MnCo2Se6 (C2/m)

The starting structure is a calculated one from the Alexandria database (agm005689848).

How was it computed?
Structure relaxed by rVV10 in our DFT code. Also run on that structure: the hybrid HSE06 (our DFT code) and MS-B86bl (VASP).

Computing times, on virtual CPUs of a shared AMD EPYC server
Method | k-points | One run
rVV10 (our DFT code) | 9×9×9 | 2.3 min on 4 CPUs
MS-B86bl (VASP) | 9×9×9 | not given
r2SCAN+rVV10 (our DFT code) | 9×9×9 | 1.7 min on 6 CPUs
HSE06 (our DFT code) | 9×9×9 | 3 min on 16 CPUs
HISS (our DFT code) | 9×9×9 | 3.8 min on 16 CPUs
PBEsol+DMFT (w2dynamics) | 10×10×4 | not given
One run is the wall time to compute the 9-atom cell from scratch, at fixed geometry with those k-points, plus any analysis of its bands, orbitals and charges, which differs between methods. DMFT's k-points and times are for primitive cells, which can have fewer atoms, and one run covers its bands and all the iterations of its loop.

The formation energy's elemental references include antiferromagnetic fcc Mn. HSE06 tends to make a metal's bands too wide and its moments too large, so a GGA is often nearer to measurement. MS-B86bl is a meta-GGA “made simple”, meant for molecules on metals. Bulk MnCo2Se6 was computed with parallel spins. At its relaxed geometry under rVV10, the lower of two antiparallel starts ends within 15 meV per magnetic atom, so the true order is left open. The geometry comes from the rVV10 functional, which tends to make lattice constants too large, by up to about 3%.

Where are the atoms?
The crystal is monoclinic (C2/m). Its primitive cell in fractional coordinates:
a, b, c = 3.544, 6.454, 9.292 Å; α, β, γ = 59.27°, 100.99°, 105.93°
Mn 0 0 0
Co 0.6612 0.9929 0.3295
Co 0.3388 0.0071 0.6705
Se 0.9725 0.2552 0.6899
Se 0.0275 0.7448 0.3101
Se 0.7035 0.7764 0.6305
Se 0.2965 0.2236 0.3695
Se 0.6418 0.2554 0.0282
Se 0.3582 0.7446 0.9718

What does the calculation predict?
Property | Method and value
Formation energy (eV/atom) | rVV10 gives −0.321
Spin moment per atom (μB) | rVV10 gives 0.31, HSE06 gives 0.29, MS-B86bl gives 0.30
Volume per atom (Å³) | rVV10 gives 19.48
Bulk modulus (GPa) | rVV10 gives 52

It has no band gap in rVV10, and the states at the Fermi level are mainly Se p and Co d. It has none in HSE06 or HISS either. Local-orbital LDA in the program CP2K disagrees on the volume per atom, giving 17.43 Å³. Dynamical mean-field theory (PBEsol+DMFT in w2dynamics; U = 7.3 eV and J = 0.88 eV on Co d; U = 6 eV and J = 0.76 eV on Mn d; a static U of 3 eV on Se p) describes the paramagnet at 600 K. Such results depend on U and J, and some true Mott insulators stay metals. The paramagnet is a metal whose carriers scatter off the localised d electrons of Mn, so no mass enhancement is given. It has unscreened d moments of up to 3.1 μB.

What is known of its stability?
At 0 K, rVV10 finds no imaginary vibration at the zone centre.